Relaxed structures: Sc2GeSiO7

Hydrostatic pressure was applied to Sc2GeSiO7. The atoms and the lattice relaxed at each pressure.

Sc2GeSiO7 (Cm), at 4 GPa, relaxed in PBE (VASP):
{"group": "Cm", "cell": {"a": 6.502, "b": 8.605, "c": 4.824, "beta": 102.31}, "sites": [["Ge", "2a", 0.2408, 0, 0.4049], ["O", "2a", 0.0853, 0.5, 0.2972], ["O", "2a", 0.3946, 0, 0.7511], ["O", "2a", 0.4851, 0.5, 0.4675], ["O", "4b", 0.2433, 0.1724, 0.2091], ["O", "4b", 0.2673, 0.3435, 0.7855], ["Sc", "4b", 0.5, 0.1923, 0.0001], ["Si", "2a", 0.2731, 0.5, 0.5898]]}

Sc2GeSiO7 (Cm), at 8 GPa, relaxed in PBE (VASP):
{"group": "Cm", "cell": {"a": 6.436, "b": 8.506, "c": 4.786, "beta": 101.72}, "sites": [["Ge", "2a", 0.2463, 0, 0.4066], ["O", "2a", 0.08, 0.5, 0.2992], ["O", "2a", 0.3896, 0, 0.7582], ["O", "2a", 0.482, 0.5, 0.4509], ["O", "4b", 0.2469, 0.1765, 0.2164], ["O", "4b", 0.267, 0.3429, 0.783], ["Sc", "4b", 0.0005, 0.3055, 0.0005], ["Si", "2a", 0.2731, 0.5, 0.5853]]}

Sc2GeSiO7 (Cm), at 12 GPa, relaxed in PBE (VASP):
{"group": "Cm", "cell": {"a": 6.376, "b": 8.4, "c": 4.744, "beta": 100.98}, "sites": [["Ge", "2a", 0.2519, 0, 0.4088], ["O", "2a", 0.0752, 0.5, 0.3008], ["O", "2a", 0.3825, 0, 0.7663], ["O", "2a", 0.4789, 0.5, 0.4318], ["O", "4b", 0.2511, 0.1815, 0.2257], ["O", "4b", 0.2667, 0.3424, 0.7799], ["Sc", "4b", 0.0012, 0.3027, 0.0009], ["Si", "2a", 0.2734, 0.5, 0.5793]]}

Sc2GeSiO7 (Cm), at 12 GPa, relaxed in PBEsol (SIESTA):
{"group": "Cm", "cell": {"a": 6.312, "b": 8.237, "c": 4.674, "beta": 99.6}, "sites": [["Ge", "2a", 0.2586, 0, 0.4137], ["O", "2a", 0.0694, 0.5, 0.2993], ["O", "2a", 0.3726, 0, 0.781], ["O", "2a", 0.4729, 0.5, 0.3975], ["O", "4b", 0.258, 0.1903, 0.24], ["O", "4b", 0.2659, 0.3413, 0.7767], ["Sc", "4b", 0.0028, 0.2975, 0.0028], ["Si", "2a", 0.2732, 0.5, 0.5695]]}
